Computed properties of Cu2CoSiO5 (C2/m)

The starting structure is a calculated one from the Open Quantum Materials Database.

VASP relaxed the cell in r2SCAN, with PBE PAW potentials (O, Si, Co, Cu), a 520 eV cutoff, Gaussian smearing of 0.1 eV. A copy was also relaxed with PBEsol (Quantum ESPRESSO).

Computing times, on virtual CPUs of a shared Intel Xeon server
Method | k-points | One run
r2SCAN (VASP) | 6×6×4 | not given
r2SCAN (GPAW) | 6×6×4 | 28 min on 8 CPUs
PBEsol (Quantum ESPRESSO) | 6×6×4 | not given
MS-PBEl (VASP) | 6×6×4 | not given
HSE06 (VASP) | 4×4×3 | not given
One run is the wall time to compute the 18-atom cell from scratch, at fixed geometry with those k-points, plus any analysis of its bands, orbitals and charges, which differs between methods.

Bulk Cu2CoSiO5 was computed with parallel spins. At its relaxed geometry under PBEsol, one antiparallel start ends about 150 meV per magnetic atom higher, and no other order was tried. That test may not hold for r2SCAN, which finds much larger moments.

data_Cu2CoSiO5
_symmetry_space_group_name_H-M 'C2/m'
_symmetry_Int_Tables_number 12
_cell_length_a 9.578
_cell_length_b 5.983
_cell_length_c 8.007
_cell_angle_alpha 90
_cell_angle_beta 118.05
_cell_angle_gamma 90
loop_
_atom_site_label
_atom_site_fract_x
_atom_site_fract_y
_atom_site_fract_z
O1 0.1028 0 0.4328
O2 0.879 0 0.033
O3 0.5738 0 0.3588
O4 0.2705 0.2721 0.2614
Si1 0.2586 0 0.6446
Co1 0 0.2924 0.5
Cu1 0.25 0.25 0
Cu2 0.1088 0 0.1988

Property | Method and value
Band gap (eV) | r2SCAN gives 0.26, PBEsol gives 0.00
Formation energy (eV/atom) | r2SCAN gives −1.563
Spin moment per atom (μB) | r2SCAN gives 0.56, PBEsol gives 0.32
Volume per atom (Å³) | r2SCAN gives 11.25

The r2SCAN gap is so narrow that the bands may be crossed or inverted. In GPAW, r2SCAN converged to another spin state. AM05+U in the program VASP disagrees on the band gap, giving 0.89 eV. PBEsol+DMFT in the program w2dynamics has no result, as it moved more charge than its fixed density allows.

At 0 K, the machine-learned potential PET-OMat-S finds no imaginary vibration in a supercell of 72 atoms.